Computed properties of Zr4Cu4Si3Ge (Pm)

Zr4Cu4Si3Ge was built from ZrIrGe (Pnma) by replacing 75% of the Ge by Si in an ordered pattern, then replacing Ir by Cu.

r2SCAN: meta-GGA DFT (our DFT code), gave the structure
HSE06: hybrid DFT (our DFT code), relaxed for itself
PBEsol: plane-wave DFT (our DFT code), relaxed for itself
PET-OMat-S: machine-learned potential, relaxed for itself

Computing times, on virtual CPUs of a shared AMD EPYC server
Method | k-points | One run
r2SCAN (our DFT code) | 5×8×4 | 1.9 min on 1 CPU
r2SCAN (VASP) | 5×8×4 | not given
PBEsol (our DFT code) | 5×8×4 | 84 s on 1 CPU
r2SCAN+rVV10 (our DFT code) | 5×8×4 | 91 s on 1 CPU
TM (VASP) | 5×8×4 | not given
HSE06 (our DFT code) | 5×8×4 | 1.9 min on 6 CPUs
PET-OMat-S | n/a | under 1 s on 1 CPU
One run is the wall time to compute the 12-atom cell from scratch, at fixed geometry with those k-points, plus any analysis of its bands, orbitals and charges, which differs between methods.

HSE06 tends to make a metal's bands too wide and its moments too large, so a GGA is often nearer to measurement. The density of states is a broadened average over interpolated bands, and can be 20% or more from the value at the Fermi level itself.

Property | Method and value
Formation energy (eV/atom) | r2SCAN gives −0.697, HSE06 gives −0.708, PBEsol gives −0.724, PET-OMat-S gives −0.649
Volume per atom (Å³) | r2SCAN gives 15.60, HSE06 gives 15.67, PBEsol gives 15.28, PET-OMat-S gives 15.74
Bulk modulus (GPa) | PET-OMat-S gives 141
Density of states within 0.4 eV of E_F (states/eV per atom) | r2SCAN gives 0.41, HSE06 gives 0.33, PBEsol gives 0.44

It has no band gap in r2SCAN, and the states at the Fermi level are mainly Zr d. It has none in HSE06 either.

At 0 K, PET-OMat-S finds no imaginary vibration in a supercell of 48 atoms.

The crystal is monoclinic (Pm). Its primitive cell in POSCAR format:
Zr4Cu4Si3Ge
1.0
6.5249 0 0.0086
0 3.9369 0
-0.0168 0 7.2869
Si Ge Zr Cu
3 1 4 4
Direct
0.7805 0.25 0.4017
0.2197 0.75 0.5984
0.7189 0.75 0.9013
0.2798 0.25 0.1003
0.5093 0.25 0.6934
0.4932 0.75 0.3064
0.9886 0.75 0.1963
0.0061 0.25 0.8032
0.6787 0.25 0.0776
0.3303 0.75 0.916
0.8281 0.75 0.5772
0.1668 0.25 0.4283